Relaxed structures: PbSi3C4

A uniaxial stress strained PbSi3C4 along [11-20]. Positive strain is tensile. Indices refer to the conventional cell of the ordered crystal (P3m1). The atoms and the rest of the lattice relaxed, so that the only stress is the imposed one.

PbSi3C4 (P3m1), relaxed in PBE:
{"group": "P3m1", "cell": {"a": 3.245, "c": 10.81}, "sites": [["C", "1a", 0, 0, 0.5107], ["C", "1a", 0, 0, 0.9713], ["C", "1b", "1/3", "2/3", 0.2834], ["C", "1c", "2/3", "1/3", 0.7423], ["Pb", "1a", 0, 0, 0.186], ["Si", "1a", 0, 0, 0.6857], ["Si", "1b", "1/3", "2/3", 0.454], ["Si", "1c", "2/3", "1/3", 0.9186]]}

PbSi3C4 (P3m1), -0.75% uniaxial strain along [11-20], relaxed in PBE:
{"group": "Cm", "cell": {"a": 5.631, "b": 3.221, "c": 10.818, "beta": 90.0}, "sites": [["C", "2a", 0, 0, 0.4892], ["C", "2a", 0.0002, 0, 0.0287], ["C", "2a", 0.1682, 0.5, 0.7164], ["C", "2a", 0.3322, 0, 0.2577], ["Pb", "2a", 0.4999, 0.5, 0.8143], ["Si", "2a", 0.1672, 0.5, 0.546], ["Si", "2a", 0.333, 0, 0.0815], ["Si", "2a", 0.4994, 0.5, 0.3143]]}

PbSi3C4 (P3m1), +0.75% uniaxial strain along [11-20], relaxed in PBE:
{"group": "Cm", "cell": {"a": 5.612, "b": 3.27, "c": 10.803, "beta": 90.0}, "sites": [["C", "2a", 0.0001, 0, 0.4894], ["C", "2a", 0.0001, 0, 0.0287], ["C", "2a", 0.1655, 0.5, 0.2578], ["C", "2a", 0.3349, 0, 0.7168], ["Pb", "2a", 0.4999, 0.5, 0.8138], ["Si", "2a", 0.1663, 0.5, 0.0813], ["Si", "2a", 0.3338, 0, 0.546], ["Si", "2a", 0.4993, 0.5, 0.3142]]}

PbSi3C4 (P3m1), +1.5% uniaxial strain along [11-20], relaxed in PBE:
{"group": "Cm", "cell": {"a": 5.602, "b": 3.294, "c": 10.795, "beta": 90.0}, "sites": [["C", "2a", 0.0002, 0, 0.4895], ["C", "2a", 0.0002, 0, 0.0287], ["C", "2a", 0.1644, 0.5, 0.2578], ["C", "2a", 0.3365, 0, 0.717], ["Pb", "2a", 0.4998, 0.5, 0.8136], ["Si", "2a", 0.1659, 0.5, 0.0812], ["Si", "2a", 0.3343, 0, 0.546], ["Si", "2a", 0.4986, 0.5, 0.3142]]}

PbSi3C4 (P3m1), +1.5% uniaxial strain along [11-20], other dimensions held, relaxed in PBE:
{"group": "Cm", "cell": {"a": 5.621, "b": 3.294, "c": 10.81, "beta": 90.0}, "sites": [["C", "2a", 0.0001, 0, 0.5105], ["C", "2a", 0.0002, 0, 0.9713], ["C", "2a", 0.1649, 0.5, 0.7422], ["C", "2a", 0.3359, 0, 0.283], ["Pb", "2a", 0.4998, 0.5, 0.1866], ["Si", "2a", 0.1661, 0.5, 0.9188], ["Si", "2a", 0.3341, 0, 0.4539], ["Si", "2a", 0.4989, 0.5, 0.6858]]}
